Pb2SSe (Imma)

Pb2SSe was built from Ge2SSe (R-3m; itself made from GeSe by substitution) by replacing Ge by Pb, then rearranging the S and Se atoms into a pattern of space group Imma.

Method
PBEsol: plane-wave DFT (VASP), gave the structure
HSE06@PBE: hybrid DFT (GPAW), at the PBEsol geometry
PET-MAD-S 1.6: machine-learned potential, relaxed for itself

Computing times, on virtual CPUs of a shared server
Method | k-points | One run
PBEsol (VASP) | 4×4×4 | not given
HSE06@PBE (GPAW) | 2×2×2 | 4 min on 4 CPUs
PET-MAD-S 1.6 | n/a | under 1 s on 1 CPU
One run is the wall time to compute the 16-atom cell from scratch, at fixed geometry with those k-points, plus any analysis of its bands, orbitals and charges, which differs between methods.

Spin-orbit coupling is left out of the properties listed below, though the crystal holds Pb. The formation energy's elemental references include the S8 molecule.

Structure
data_Pb2SSe
_symmetry_space_group_name_H-M 'Imma'
_symmetry_Int_Tables_number 74
_cell_length_a 8.492
_cell_length_b 12.011
_cell_length_c 8.493
_cell_angle_alpha 90
_cell_angle_beta 90
_cell_angle_gamma 90
loop_
_atom_site_label
_atom_site_fract_x
_atom_site_fract_y
_atom_site_fract_z
S1 0.25 0.25 0.25
S2 0 0 0
Se1 0 0 0.5
Pb1 0 0.25 0.4931
Pb2 0 0.25 0.0062
Pb3 0.25 0.0032 0.25
Se2 0.25 0.25 0.75

Stability
At 0 K, PET-MAD-S 1.6 finds it unstable, with imaginary vibration at the zone centre (down to 43i cm⁻¹). In PBEsol another ordering, of space group R-3m, lies 5 meV/atom lower.

Properties
Property | Method and value
Band gap (eV) | PBEsol gives 0.08, HSE06@PBE gives 0.48
Formation energy (eV/atom) | PBEsol gives −0.539, PET-MAD-S 1.6 gives −0.689
Volume per atom (Å³) | PBEsol gives 27.07, PET-MAD-S 1.6 gives 28.15
Bulk modulus (GPa) | PET-MAD-S 1.6 gives 52

The PBEsol gap is so narrow that the bands may be crossed or inverted.

Experiment
The measured band gap is 0.325 eV at 300 K (quoted by Dudarev, 2023; on samples of about this composition whose sites are disordered), while HSE06@PBE gives 0.48 eV.